Relaxed structures: ScGe2SbTe5

Biaxial strain was applied to ScGe2SbTe5 in the (10-10) plane. Positive strain is tensile. Indices refer to the conventional cell of the ordered crystal (P3m1). The atoms and the rest of the lattice relaxed, so that the only stress is the imposed one.

ScGe2SbTe5 (P3m1), -0.5% biaxial strain in the (10-10) plane, relaxed in rev-vdW-DF2 (VASP):
{"group": "Cm", "cell": {"a": 7.325, "b": 4.194, "c": 16.964, "beta": 90.2}, "sites": [["Ge", "2a", 0.1676, 0.5, 0.8963], ["Ge", "2a", 0.3338, 0, 0.1012], ["Sb", "2a", 0.0009, 0, 0.6754], ["Sc", "2a", 0.4996, 0.5, 0.3185], ["Te", "2a", 0.1656, 0.5, 0.2141], ["Te", "2a", 0.1669, 0.5, 0.5746], ["Te", "2a", 0.3327, 0, 0.4101], ["Te", "2a", 0.3333, 0, 0.8028], ["Te", "2a", 0.4995, 0.5, 0.0069]]}

ScGe2SbTe5 (P3m1), +0.5% biaxial strain in the (10-10) plane, relaxed in rev-vdW-DF2 (VASP):
{"group": "Cm", "cell": {"a": 7.274, "b": 4.236, "c": 17.135, "beta": 90.21}, "sites": [["Ge", "2a", 0.1661, 0.5, 0.1033], ["Ge", "2a", 0.3331, 0, 0.899], ["Sb", "2a", 0.4993, 0.5, 0.3237], ["Sc", "2a", 0.0001, 0, 0.6823], ["Te", "2a", 0.0004, 0, 0.993], ["Te", "2a", 0.1665, 0.5, 0.4239], ["Te", "2a", 0.1674, 0.5, 0.7866], ["Te", "2a", 0.3334, 0, 0.1966], ["Te", "2a", 0.3336, 0, 0.5916]]}

ScGe2SbTe5 (P3m1), +1% biaxial strain in the (10-10) plane, relaxed in rev-vdW-DF2 (VASP):
{"group": "Cm", "cell": {"a": 7.253, "b": 4.257, "c": 17.22, "beta": 90.41}, "sites": [["Ge", "2a", 0.1653, 0.5, 0.1031], ["Ge", "2a", 0.3327, 0, 0.899], ["Sb", "2a", 0.4986, 0.5, 0.323], ["Sc", "2a", 0.0001, 0, 0.6829], ["Te", "2a", 0.001, 0, 0.9931], ["Te", "2a", 0.1664, 0.5, 0.4227], ["Te", "2a", 0.1683, 0.5, 0.7871], ["Te", "2a", 0.3337, 0, 0.1964], ["Te", "2a", 0.3339, 0, 0.5926]]}

ScGe2SbTe5 (P3m1), +1% biaxial strain in the (10-10) plane, other dimensions held, relaxed in rev-vdW-DF2 (VASP):
{"group": "Cm", "cell": {"a": 7.3, "b": 4.257, "c": 17.22, "beta": 90.0}, "sites": [["Ge", "2a", 0.1656, 0.5, 0.103], ["Ge", "2a", 0.3337, 0, 0.8991], ["Sb", "2a", 0.4974, 0.5, 0.3226], ["Sc", "2a", 0.0014, 0, 0.6832], ["Te", "2a", 0.0008, 0, 0.9931], ["Te", "2a", 0.164, 0.5, 0.422], ["Te", "2a", 0.1688, 0.5, 0.7874], ["Te", "2a", 0.3327, 0, 0.1962], ["Te", "2a", 0.3357, 0, 0.5933]]}
